Computed properties of K2S3 (Pnma)

K2S3 was built from K2Te3 (Pnma) by replacing Te by S.

We optimised the atoms and lattice with plane-wave PBEsol in VASP, keeping the symmetry. We then ran the hybrid HSE06@PBE (GPAW) and PBE (GPAW) on the result. For comparison we relaxed it with the machine-learned potential PET-OMAD-S.

Computing times, on virtual CPUs of a shared server
Method | k-points | One run
PBEsol (VASP) | 2×2×5 | not given
PBE (GPAW) | 2×2×5 | 3.4 min on 6 CPUs
HSE06@PBE (GPAW) | 1×1×3 | 52 s on 4 CPUs
PET-OMAD-S | n/a | under 1 s on 1 CPU
One run is the wall time to compute the 20-atom cell from scratch, at fixed geometry with those k-points, plus any analysis of its bands, orbitals and charges, which differs between methods.

The formation energy's elemental references include the S8 molecule.

Property | Method and value
Band gap (eV) | PBEsol gives 1.19, HSE06@PBE gives 2.32, PBE gives 1.24
Formation energy (eV/atom) | PBEsol gives −0.816, PET-OMAD-S gives −0.830
Volume per atom (Å³) | PBEsol gives 26.36, PET-OMAD-S gives 26.13
Bulk modulus (GPa) | PET-OMAD-S gives 18
Harmonic-mean electron mass (m_e) | PBE gives 0.710
Shear modulus (GPa) | PET-OMAD-S gives 8
Debye temperature from elasticity (K) | PET-OMAD-S gives 217
Highest TO phonon at Γ (cm⁻¹) | PET-OMAD-S gives 430

In PBEsol the gap is direct; the valence edge is mainly S p; the conduction edge is mainly S p and S s.

At 0 K, local-orbital LDA in the program CP2K finds no imaginary vibration at the zone centre.

data_K2S3
_symmetry_space_group_name_H-M 'Pnma'
_symmetry_Int_Tables_number 62
_cell_length_a 13.48
_cell_length_b 9.088
_cell_length_c 4.304
_cell_angle_alpha 90
_cell_angle_beta 90
_cell_angle_gamma 90
loop_
_atom_site_label
_atom_site_fract_x
_atom_site_fract_y
_atom_site_fract_z
K1 0.1227 0.0395 0.2024
S1 0.0081 0.25 0.6833
S2 0.2472 0.75 0.2902
S3 0.3774 0.25 0.0844

K has 6 S at 3.10 to 3.32 Å.